Relaxed structures: Ba2La2O5

Biaxial strain was applied to Ba2La2O5 in the (001) plane. Positive strain is tensile. The atoms and the rest of the lattice relaxed, so that the only stress is the imposed one.

Ba2La2O5 (P21/c), -0.75% biaxial strain in the (001) plane, relaxed in r2SCAN (VASP):
{"group": "P2_1/c", "cell": {"a": 7.235, "b": 7.102, "c": 7.098, "beta": 117.52}, "sites": [["Ba", "4e", 0.4297, 0.0518, 0.2054], ["La", "4e", 0.0251, 0.6852, 0.1983], ["O", "2a", 0, 0, 0], ["O", "4e", 0.1806, 0.1198, 0.6866], ["O", "4e", 0.3492, 0.7157, 0.9263]]}

Ba2La2O5 (P21/c), -0.75% biaxial strain in the (001) plane, relaxed in PBEsol (VASP):
{"group": "P2_1/c", "cell": {"a": 7.167, "b": 7.035, "c": 7.037, "beta": 117.64}, "sites": [["Ba", "4e", 0.4304, 0.0519, 0.2055], ["La", "4e", 0.0241, 0.6854, 0.198], ["O", "2a", 0, 0, 0], ["O", "4e", 0.1813, 0.119, 0.6864], ["O", "4e", 0.351, 0.7152, 0.9262]]}

Ba2La2O5 (P21/c), +0.75% biaxial strain in the (001) plane, relaxed in r2SCAN (VASP):
{"group": "P2_1/c", "cell": {"a": 7.345, "b": 7.21, "c": 7.056, "beta": 118.27}, "sites": [["Ba", "4e", 0.4284, 0.0539, 0.2049], ["La", "4e", 0.0278, 0.6845, 0.2012], ["O", "2a", 0, 0, 0], ["O", "4e", 0.177, 0.1196, 0.6863], ["O", "4e", 0.3531, 0.7189, 0.9246]]}

Ba2La2O5 (P21/c), +0.75% biaxial strain in the (001) plane, relaxed in PBEsol (VASP):
{"group": "P2_1/c", "cell": {"a": 7.276, "b": 7.141, "c": 6.996, "beta": 118.42}, "sites": [["Ba", "4e", 0.4291, 0.0538, 0.205], ["La", "4e", 0.0268, 0.6848, 0.2009], ["O", "2a", 0, 0, 0], ["O", "4e", 0.1778, 0.1187, 0.6864], ["O", "4e", 0.3548, 0.7183, 0.9243]]}

Ba2La2O5 (P21/c), +1.5% biaxial strain in the (001) plane, relaxed in r2SCAN (VASP):
{"group": "P2_1/c", "cell": {"a": 7.372, "b": 7.263, "c": 7.035, "beta": 118.24}, "sites": [["Ba", "4e", 0.4274, 0.0553, 0.2229], ["La", "4e", 0.0292, 0.6838, 0.8263], ["O", "2a", 0, 0, 0], ["O", "4e", 0.1751, 0.1198, 0.489], ["O", "4e", 0.3549, 0.7206, 0.4312]]}

Ba2La2O5 (P21/c), +1.5% biaxial strain in the (001) plane, relaxed in PBEsol (VASP):
{"group": "P2_1/c", "cell": {"a": 7.288, "b": 7.194, "c": 6.974, "beta": 118.19}, "sites": [["Ba", "4e", 0.4282, 0.0551, 0.2236], ["La", "4e", 0.0283, 0.6844, 0.8259], ["O", "2a", 0, 0, 0], ["O", "4e", 0.1759, 0.1187, 0.4894], ["O", "4e", 0.3567, 0.7199, 0.4333]]}

Ba2La2O5 (P21/c), +1.5% biaxial strain in the (001) plane, other dimensions held, relaxed in r2SCAN (VASP):
{"group": "P2_1/c", "cell": {"a": 7.399, "b": 7.263, "c": 7.101, "beta": 118.26}, "sites": [["Ba", "4e", 0.4269, 0.0562, 0.2058], ["La", "4e", 0.0302, 0.6841, 0.2028], ["O", "2a", 0, 0, 0], ["O", "4e", 0.173, 0.1204, 0.6839], ["O", "4e", 0.3551, 0.721, 0.9233]]}

Ba2La2O5 (P21/c), +1.5% biaxial strain in the (001) plane, other dimensions held, relaxed in PBEsol (VASP):
{"group": "P2_1/c", "cell": {"a": 7.33, "b": 7.194, "c": 7.04, "beta": 118.39}, "sites": [["Ba", "4e", 0.4277, 0.0561, 0.206], ["La", "4e", 0.0294, 0.6845, 0.2024], ["O", "2a", 0, 0, 0], ["O", "4e", 0.1736, 0.1195, 0.6839], ["O", "4e", 0.357, 0.7204, 0.923]]}
